Relaxed structures: ZrNi2

In ZrNi2, one Ni atom in 16 was replaced by Co, Ag or Pt. All runs used one cell of 24 atoms, in which the atoms and the lattice relaxed.

Co substituting for Ni in ZrNi2 (Fd-3m), 1 in 16, relaxed in PBEsol (VASP):
{"group": "R-3m", "cell": {"a": 9.703, "c": 11.916}, "sites": [["Co", "3a", 0, 0, 0], ["Ni", "9e", 0, 0.5, 0], ["Ni", "18g", 0, 0.2499, 0.5], ["Ni", "18h", 0.0831, 0.1663, 0.1666], ["Zr", "6c", 0, 0, 0.3741], ["Zr", "18h", 0.0018, 0.5009, 0.6251]]}

Ag substituting for Ni in ZrNi2 (Fd-3m), 1 in 16, relaxed in PBEsol (VASP):
{"group": "R-3m", "cell": {"a": 9.782, "c": 12.031}, "sites": [["Ag", "3a", 0, 0, 0], ["Ni", "9e", 0, 0.5, 0], ["Ni", "18g", 0, 0.2501, 0.5], ["Ni", "18h", 0.0842, 0.1683, 0.1728], ["Zr", "6c", 0, 0, 0.379], ["Zr", "18h", 0.0098, 0.5049, 0.3755]]}

Pt substituting for Ni in ZrNi2 (Fd-3m), 1 in 16, relaxed in PBEsol (VASP):
{"group": "R-3m", "cell": {"a": 9.746, "c": 12.047}, "sites": [["Ni", "9e", 0, 0.5, 0], ["Ni", "18g", 0, 0.2499, 0.5], ["Ni", "18h", 0.0839, 0.1678, 0.1722], ["Pt", "3a", 0, 0, 0], ["Zr", "6c", 0, 0, 0.3773], ["Zr", "18h", 0.0033, 0.5017, 0.3756]]}
